Relaxed structures: LaCoSi2

In LaCoSi2, every La atom was replaced by Y, Ce or Pr. Each began in the structure of LaCoSi2, and the atoms and the lattice relaxed within its symmetry.

YCoSi2 (Cmcm), relaxed in r2SCAN (VASP):
{"group": "Cmcm", "cell": {"a": 4.025, "b": 16.185, "c": 3.953}, "sites": [["Co", "4c", 0, 0.3206, 0.25], ["Si", "4c", 0, 0.2499, 0.75], ["Si", "4c", 0, 0.4568, 0.25], ["Y", "4c", 0, 0.1084, 0.25]]}

YCoSi2 (Cmcm), relaxed in PBEsol (VASP):
{"group": "Cmcm", "cell": {"a": 3.986, "b": 16.103, "c": 3.939}, "sites": [["Co", "4c", 0, 0.3206, 0.75], ["Si", "4c", 0, 0.2498, 0.25], ["Si", "4c", 0, 0.4569, 0.75], ["Y", "4c", 0, 0.1078, 0.75]]}

CeCoSi2 (Cmcm), relaxed in r2SCAN (VASP):
{"group": "Cmcm", "cell": {"a": 4.048, "b": 16.366, "c": 4.003}, "sites": [["Ce", "4c", 0, 0.1096, 0.75], ["Co", "4c", 0, 0.3215, 0.75], ["Si", "4c", 0, 0.2497, 0.25], ["Si", "4c", 0, 0.459, 0.75]]}

CeCoSi2 (Cmcm), relaxed in PBEsol (VASP):
{"group": "Cmcm", "cell": {"a": 3.996, "b": 16.315, "c": 3.983}, "sites": [["Ce", "4c", 0, 0.109, 0.25], ["Co", "4c", 0, 0.322, 0.25], ["Si", "4c", 0, 0.2498, 0.75], ["Si", "4c", 0, 0.4592, 0.25]]}

YCoSi2 (Cmcm), held on the lattice of LaCoSi2, relaxed in r2SCAN (VASP):
{"group": "Cmcm", "cell": {"a": 4.233, "b": 16.555, "c": 4.084}, "sites": [["Co", "4c", 0, 0.3183, 0.25], ["Si", "4c", 0, 0.2501, 0.75], ["Si", "4c", 0, 0.4549, 0.25], ["Y", "4c", 0, 0.1105, 0.25]]}

YCoSi2 (Cmcm), held on the lattice of LaCoSi2, relaxed in PBEsol (VASP):
{"group": "Cmcm", "cell": {"a": 4.172, "b": 16.454, "c": 4.06}, "sites": [["Co", "4c", 0, 0.3185, 0.75], ["Si", "4c", 0, 0.2499, 0.25], ["Si", "4c", 0, 0.455, 0.75], ["Y", "4c", 0, 0.1096, 0.75]]}
